Orthorhombic CrVS4 from first principles

This crystal was modelled from CrMnS4 (Cmmm; itself made from MnO2 by substitution) by replacing Mn by V.

We optimised the atoms and lattice with plane-wave PBE in VASP, keeping the symmetry. For comparison we relaxed it with the machine-learned potential PET-OMat-S.

Computing times, on virtual CPUs of a shared server
Method | k-points | One run
PBE (VASP) | 6×6×10 | 3.2 min on 2 CPUs
PET-OMat-S | n/a | under 1 s on 1 CPU
One run is the wall time to compute the 6-atom cell from scratch, at fixed geometry with those k-points, plus any analysis of its bands, orbitals and charges, which differs between methods.

A machine-learned potential finds that this structure, once disturbed, distorts and gains at least 56 meV per atom. The density of states is a broadened average over interpolated bands, and can be 20% or more from the value at the Fermi level itself. The formation energy's elemental references include the S8 molecule. Bulk CrVS4 was computed with parallel spins. At its relaxed geometry under PBE, one antiparallel start ends about 35 meV per magnetic atom higher, and no other order was tried.

Property | PBE | PET-OMat-S
Formation energy (eV/atom) | −0.590 | −0.586
Spin moment per atom (μB) | 0.49 | n/a
Volume per atom (Å³) | 17.71 | 17.69
Density of states at E_F (states/eV per atom) | 0.60 | n/a

It has no band gap in PBE, and the states at the Fermi level are mainly V d, S p and Cr d.

At 0 K, PET-OMat-S finds it unstable against strain.

{"space_group": "Cmmm (No. 65)", "abc_angstrom": [7.892, 7.967, 3.38], "angles": [90, 90, 90], "sites": [["S", "4g", 0.3016, 0, 0], ["S", "4j", 0, 0.2007, 0.5], ["Cr", "2c", 0, 0.5, 0.5], ["V", "2a", 0, 0, 0]]}